Monoclinic Ta2NbCN2 from first principles

Ta2NbCN2 was derived from Ta2NbCN2 (Pm; itself made from TaN by substitution) by rearranging the C and N atoms into a pattern of space group Cm.

We optimised the atoms and lattice with plane-wave PBE in VASP, keeping the symmetry. For comparison we relaxed it with the machine-learned potential PET-OMat-S.

Computing times, on virtual CPUs of a shared server
Method | k-points | One run
PBE (VASP) | 7×7×7 | 2.7 min on 6 CPUs
r2SCAN (VASP) | 7×7×7 | 3.9 min on 12 CPUs
PET-OMat-S | n/a | under 1 s on 1 CPU
One run is the wall time to compute the 12-atom cell from scratch, at fixed geometry with those k-points, plus any analysis of its bands, orbitals and charges, which differs between methods.

The density of states is a broadened average over interpolated bands, and can be 20% or more from the value at the Fermi level itself. The formation energy's elemental references include diamond-cubic C. The k-mesh alone can make changes of about 3% in the density of states, so its trend here is hardly resolved.

The crystal is monoclinic, Cm (No. 8), with a = 10.520 Å, b = 5.875 Å, c = 5.302 Å, β = 120.2°. Its sites are C 2a (0.1972, 0, 0.397), 2a (0.8021, 0, 0.001); N 2a (0.6915, 0, 0.391), 2a (0.3065, 0, 0.002), 2a (0.0011, 0, 0.618), 2a (0.5007, 0, 0.609); Nb 4b (0.3328, 0.250, 0.335); Ta 2a (0.9999, 0, 0.002), 2a (0.4997, 0, 0.995), 4b (0.1669, 0.250, 0.669).

Formation energy (eV/atom): PBE gives −0.884, PET-OMat-S gives −0.852
Volume per atom (Å³): PBE gives 11.80, PET-OMat-S gives 11.83
Bulk modulus (GPa): PET-OMat-S gives 285
Density of states within 0.4 eV of E_F (states/eV per atom): PBE gives 0.24

It has no band gap in PBE, and the states at the Fermi level are mainly Ta d and Nb d.

At 0 K, PET-OMat-S finds no imaginary vibration in a supercell of 24 atoms. In PBE another ordering, of space group Cm, lies 10 meV/atom lower.